Relaxed structures: Na3Bi

Films of Na3Bi with (110) faces were cut to different thicknesses. Each has the bulk's composition, and bare surfaces. The in-plane lattice was held at the bulk's, and all atoms relaxed.

The (110) surface of Na3Bi (Fm-3m), 8.1 Å film, relaxed in PBEsol (VASP):
12
Lattice="7.5903 0 0 0 5.3672 0 0 0 18.374" pbc="T T F"
Na 2.148 0 6.294
Na 5.443 0 6.294
Bi 3.795 2.684 6.537
Na 0 2.684 6.841
Bi 0 0 9.187
Na 3.795 0 9.187
Na 2.04 2.684 9.187
Na 5.55 2.684 9.187
Na 0 2.684 11.533
Bi 3.795 2.684 11.837
Na 2.148 0 12.08
Na 5.443 0 12.08

The (110) surface of Na3Bi (Fm-3m), 10.7 Å film, relaxed in PBEsol (VASP):
16
Lattice="7.5903 0 0 0 5.3672 0 0 0 21.061" pbc="T T F"
Na 2.1 0 6.153
Na 5.49 0 6.153
Bi 3.795 2.684 6.691
Na 0 2.684 6.881
Na 3.795 0 8.811
Bi 0 0 8.875
Na 1.945 2.684 9.369
Na 5.645 2.684 9.369
Na 1.85 0 11.692
Na 5.741 0 11.692
Na 0 2.684 12.25
Bi 3.795 2.684 12.186
Na 3.795 0 14.18
Bi 0 0 14.37
Na 1.695 2.684 14.908
Na 5.895 2.684 14.908

The (110) surface of Na3Bi (Fm-3m), 13.4 Å film, relaxed in PBEsol (VASP):
20
Lattice="7.5903 0 0 0 5.3672 0 0 0 23.748" pbc="T T F"
Na 2.131 0 6.207
Na 5.46 0 6.207
Bi 3.795 2.684 6.603
Na 0 2.684 6.822
Bi 0 0 9.017
Na 3.795 0 8.994
Na 1.97 2.684 9.236
Na 5.62 2.684 9.236
Na 1.95 0 11.874
Na 5.64 0 11.874
Na 0 2.684 11.874
Bi 3.795 2.684 11.874
Na 1.97 2.684 14.512
Na 5.62 2.684 14.512
Bi 0 0 14.731
Na 3.795 0 14.754
Na 0 2.684 16.926
Bi 3.795 2.684 17.145
Na 2.131 0 17.541
Na 5.46 0 17.541

The (110) surface of Na3Bi (Fm-3m), 16.1 Å film, relaxed in PBEsol (VASP):
24
Lattice="7.5903 0 0 0 5.3672 0 0 0 26.435" pbc="T T F"
Na 2.112 0 6.112
Na 5.479 0 6.112
Bi 3.795 2.684 6.63
Na 0 2.684 6.829
Na 3.795 0 8.804
Bi 0 0 8.858
Na 1.94 2.684 9.302
Na 5.65 2.684 9.302
Na 1.875 0 11.656
Na 5.716 0 11.656
Bi 3.795 2.684 12.028
Na 0 2.684 12.23
Na 3.795 0 14.205
Bi 0 0 14.407
Na 1.921 2.684 14.779
Na 5.67 2.684 14.779
Na 1.855 0 17.133
Na 5.735 0 17.133
Na 0 2.684 17.631
Bi 3.795 2.684 17.577
Na 3.795 0 19.606
Bi 0 0 19.805
Na 1.683 2.684 20.323
Na 5.907 2.684 20.323
